Relaxed structures: NiSi2

The amount of Co in NiSi2 was varied, by putting it in place of one Ni atom in cells of 48, 24 and 12 atoms. In each cell the atoms and the lattice relaxed.

Co substituting for Ni in NiSi2 (Fm-3m), 6.25% Co, relaxed in PBEsol (Quantum ESPRESSO):
{"group": "Im-3m", "cell": {"a": 10.762}, "sites": [["Co", "2a", 0, 0, 0], ["Ni", "6b", 0, 0, 0.5], ["Ni", "24h", 0, 0.2503, 0.2503], ["Si", "16f", 0.1238, 0.1238, 0.1238], ["Si", "48k", 0.1249, 0.1249, 0.3745]]}

Co substituting for Ni in NiSi2 (Fm-3m), 6.25% Co, relaxed in PBE (VASP):
{"group": "Im-3m", "cell": {"a": 10.873}, "sites": [["Co", "2a", 0, 0, 0], ["Ni", "6b", 0, 0, 0.5], ["Ni", "24h", 0, 0.2503, 0.2503], ["Si", "16f", 0.1238, 0.1238, 0.1238], ["Si", "48k", 0.1249, 0.1249, 0.3744]]}

Co substituting for Ni in NiSi2 (Fm-3m), 12.5% Co, relaxed in PBEsol (Quantum ESPRESSO):
{"group": "Fm-3m", "cell": {"a": 10.741}, "sites": [["Co", "4a", 0, 0, 0], ["Ni", "4b", 0, 0, 0.5], ["Ni", "24d", 0, 0.25, 0.25], ["Si", "32f", 0.1235, 0.1235, 0.1235], ["Si", "32f", 0.1255, 0.1255, 0.3745]]}

Co substituting for Ni in NiSi2 (Fm-3m), 12.5% Co, relaxed in PBE (VASP):
{"group": "Fm-3m", "cell": {"a": 10.848}, "sites": [["Co", "4a", 0, 0, 0], ["Ni", "4b", 0, 0, 0.5], ["Ni", "24d", 0, 0.25, 0.25], ["Si", "32f", 0.1235, 0.1235, 0.1235], ["Si", "32f", 0.1256, 0.1256, 0.3744]]}

Co substituting for Ni in NiSi2 (Fm-3m), 25% Co, relaxed in PBEsol (Quantum ESPRESSO):
{"group": "Pm-3m", "cell": {"a": 5.354}, "sites": [["Co", "1a", 0, 0, 0], ["Ni", "3c", 0, 0.5, 0.5], ["Si", "8g", 0.2481, 0.2481, 0.2481]]}

Co substituting for Ni in NiSi2 (Fm-3m), 25% Co, relaxed in PBE (VASP):
{"group": "Pm-3m", "cell": {"a": 5.408}, "sites": [["Co", "1a", 0, 0, 0], ["Ni", "3c", 0, 0.5, 0.5], ["Si", "8g", 0.248, 0.248, 0.248]]}

Co substituting for Ni in NiSi2 (Fm-3m), 25% Co, relaxed in r2SCAN (GPAW):
{"group": "Pm-3m", "cell": {"a": 5.365}, "sites": [["Co", "1a", 0, 0, 0], ["Ni", "3c", 0, 0.5, 0.5], ["Si", "8g", 0.2482, 0.2482, 0.2482]]}
